Relaxed structures: Tl3AsSe2S

In Tl3AsSe2S at 8 GPa, every Tl atom was replaced by Y or Bi. Each began in the structure of Tl3AsSe2S, and the atoms and the lattice relaxed at 8 GPa within its symmetry.

Tl3AsSe2S (Cm), at 8 GPa, relaxed in PBE+D3(BJ) (CP2K):
{"group": "Cm", "cell": {"a": 6.935, "b": 9.108, "c": 5.769, "beta": 117.02}, "sites": [["As", "2a", 0.1768, 0.5, 0.6984], ["S", "2a", 0.2086, 0.5, 0.1033], ["Se", "4b", 0.4149, 0.3017, 0.7175], ["Tl", "2a", 0.1536, 0, 0.5124], ["Tl", "4b", 0.36, 0.1842, 0.17]]}

Bi3AsSe2S (Cm), at 8 GPa, relaxed in PBEsol (VASP):
{"group": "Cm", "cell": {"a": 6.964, "b": 8.582, "c": 5.655, "beta": 113.94}, "sites": [["As", "2a", 0.1475, 0.5, 0.6866], ["Bi", "2a", 0.1483, 0, 0.5021], ["Bi", "4b", 0.3603, 0.1836, 0.1594], ["S", "2a", 0.2081, 0.5, 0.152], ["Se", "4b", 0.4323, 0.282, 0.7148]]}

Bi3AsSe2S (Cm), at 8 GPa, relaxed in PBE+D3(BJ) (CP2K):
{"group": "Cm", "cell": {"a": 7.003, "b": 8.682, "c": 5.692, "beta": 114.36}, "sites": [["As", "2a", 0.3481, 0, 0.312], ["Bi", "2a", 0.3516, 0.5, 0.4975], ["Bi", "4b", 0.1437, 0.3174, 0.8418], ["S", "2a", 0.2896, 0, 0.85], ["Se", "4b", 0.0672, 0.217, 0.284]]}
